Computed properties of Ti2AlSn (I-4m2)

The starting structure is a calculated one from the Alexandria database (agm005743459).

The geometry is from r2SCAN (our DFT code, 500 eV cutoff) under symmetry constraints. Values from the hybrid HSE06 (our DFT code) follow a separate relaxation.

Computing times, on virtual CPUs of a shared Intel Xeon server
Method | k-points | One run
r2SCAN (our DFT code) | 10×10×10 | 91 s on 1 CPU
rSCAN (GPAW) | 10×10×10 | not given
HSE06 (our DFT code) | 8×8×8 | 2.5 min on 2 CPUs
One run is the wall time to compute the 4-atom cell from scratch, at fixed geometry with those k-points, plus any analysis of its bands, orbitals and charges, which differs between methods.

The plasma energy is the unscreened one, from the bands' slopes on the Fermi surface, which was sampled on a fine grid of its own, and not on the k-mesh. It is not the plasmon's energy, which is shifted by transitions between bands. Among metals that have been measured, Drude fits to optical data mostly come within 10% of such values for simple and noble metals. They are up to about 40% lower for transition metals and their compounds, and lower still for strongly correlated ones. The mean over directions is a root mean square. The resistivity is only the part that phonons cause in a perfect, ordered crystal, by the Boltzmann equation with harmonic phonons and no thermal expansion. In tests, half of 74 compounds measured 1.1 to 2 times r2SCAN's value, or 1.2 to 2.1 times PBEsol's, in part from their defects. A quarter measured more, carbides often several times as much, and a few about a third less than was computed. The mean over directions is the inverse of the mean conductivity, and is near a polycrystal's value. HSE06 tends to make a metal's bands too wide and its moments too large, so a GGA is often nearer to measurement.

Property | r2SCAN | HSE06
Formation energy (eV/atom) | −0.384 | −0.394
Volume per atom (Å³) | 17.66 | 17.48
Resistivity from phonons at 300 K (mean over directions), in μΩ cm | 26.4 | n/a
Drude plasma energy (mean over directions), in eV | 3.68 | n/a

It has no band gap in r2SCAN, and the states at the Fermi level are mainly Ti d. It has none in HSE06 either.

At 0 K, r2SCAN finds no imaginary vibration in a supercell of 256 atoms.

The crystal is tetragonal (I-4m2). Its primitive cell in POSCAR format:
Ti2AlSn
1.0
-3.9648 0 0
0 3.9648 0
1.9824 -1.9824 -4.4933
Al Ti Sn
1 2 1
Direct
0.5 0.5 0
0 0 0
0.25 0.75 0.5
0.75 0.25 0.5